Crystal record: Hg2SnGeSb4 (I-4)

This crystal was built from Hg2SnGeAs4 (I-4) by replacing As by Sb.

We optimised the atoms and lattice with plane-wave r2SCAN in our DFT code, keeping the symmetry. For comparison we relaxed it with the machine-learned potential SevenNet-0 and SCAN+rVV10 (VASP).

Computing times, on virtual CPUs of a shared AMD EPYC server
Method | k-points | One run
r2SCAN (our DFT code) | 8×8×8 | 3 min on 1 CPU
LAK (VASP) | 8×8×8 | not given
SCAN+rVV10 (VASP) | 8×8×8 | not given
HSE06 (our DFT code) | 8×8×8 | 2.1 min on 16 CPUs
SevenNet-0 | n/a | under 1 s on 1 CPU
One run is the wall time to compute the 8-atom cell from scratch, at fixed geometry with those k-points, plus any analysis of its bands, orbitals and charges, which differs between methods.

SCAN+rVV10 is the meta-GGA SCAN with nonlocal correlation for dispersion forces. The density of states is a broadened average over interpolated bands, and can be 20% or more from the value at the Fermi level itself.

Tetragonal, I-4 (No. 82), with a = 6.468 Å, c = 12.703 Å
Ge 2c (0, 1/2, 1/4)
Sb 8g (0.243, 0.262, 0.3702)
Sn 2b (0, 0, 1/2)
Hg 2a (0, 0, 0), 2d (1/2, 0, 1/4)

At 0 K, r2SCAN finds no imaginary vibration at the zone centre. In r2SCAN it is unstable against its elements.

Property | Method and value
Formation energy (eV/atom) | r2SCAN gives 0.044, SevenNet-0 gives 0.033, SCAN+rVV10 gives 0.047
Volume per atom (Å³) | r2SCAN gives 33.22, SevenNet-0 gives 34.90, SCAN+rVV10 gives 32.09
Bulk modulus (GPa) | SevenNet-0 gives 36
Density of states at E_F (states/eV per atom) | r2SCAN gives 0.04, SCAN+rVV10 gives 0.08
Highest phonon at Γ (cm⁻¹) | r2SCAN gives 205, SevenNet-0 gives 170

It has no band gap in r2SCAN.